Crystal record: CaPtPd2 (P4/mmm)

This crystal was derived from MgPtPd2 (P4/mmm) by replacing Mg by Ca.

How was it computed?
r2SCAN: meta-GGA DFT (our DFT code), gave the structure
HSE06: hybrid DFT (our DFT code), relaxed for itself
PBEsol: plane-wave DFT (our DFT code), relaxed for itself
LDA+SOC: plane-wave DFT (VASP), at the r2SCAN geometry

Computing times, on virtual CPUs of a shared AMD EPYC server
Method | k-points | One run
r2SCAN (our DFT code) | 10×10×10 | 54 s on 1 CPU
r2SCAN (VASP) | 10×10×10 | not given
PBEsol (our DFT code) | 10×10×10 | 38 s on 1 CPU
LDA+SOC (VASP) | 10×10×10 | not given
r2SCAN (GPAW) | 10×10×10 | not given
MS-PBEl (VASP) | 10×10×10 | not given
HSE06 (our DFT code) | 8×8×8 | 39 s on 4 CPUs
One run is the wall time to compute the 4-atom cell from scratch, at fixed geometry with those k-points, plus any analysis of its bands, orbitals and charges, which differs between methods.

The Fermi velocity is from interpolated bands, which at times puts it 10 to 20% too low. HSE06 tends to make a metal's bands too wide and its moments too large, so a GGA is often nearer to measurement. The density of states is a broadened average over interpolated bands, and can be 20% or more from the value at the Fermi level itself.

Where are the atoms?
The crystal is tetragonal (P4/mmm). Its primitive cell in extended XYZ format, in Å:
4
Lattice="4.1358 0 0 0 4.1358 0 0 0 3.973" pbc="T T T"
Ca 0 0 0
Pd 0 2.068 1.986
Pd 2.068 0 1.986
Pt 2.068 2.068 0

What does the calculation predict?
Property | Method and value
Formation energy (eV/atom) | r2SCAN gives −0.575, HSE06 gives −0.641, PBEsol gives −0.502
Volume per atom (Å³) | r2SCAN gives 16.99, HSE06 gives 17.11, PBEsol gives 16.52
Bulk modulus (GPa) | r2SCAN gives 127, HSE06 gives 119, PBEsol gives 135
Density of states at E_F (states/eV per atom) | r2SCAN gives 0.77, HSE06 gives 0.45, PBEsol gives 0.92, LDA+SOC gives 0.94
Shear modulus (GPa) | r2SCAN gives 46, HSE06 gives 45, PBEsol gives 51
Debye temperature from elasticity (K) | r2SCAN gives 267, HSE06 gives 263, PBEsol gives 279
Highest phonon at Γ (cm⁻¹) | HSE06 gives 230, PBEsol gives 244
Mean Fermi velocity (10⁵ m/s) | r2SCAN gives 3.6, HSE06 gives 5.4, PBEsol gives 3.4, LDA+SOC gives 3.2

It has no band gap in r2SCAN, and the states at the Fermi level are mainly Pd d and Pt d. It has none in HSE06 either.

What is known of its stability?
At 0 K, PBEsol finds no imaginary vibration at the zone centre.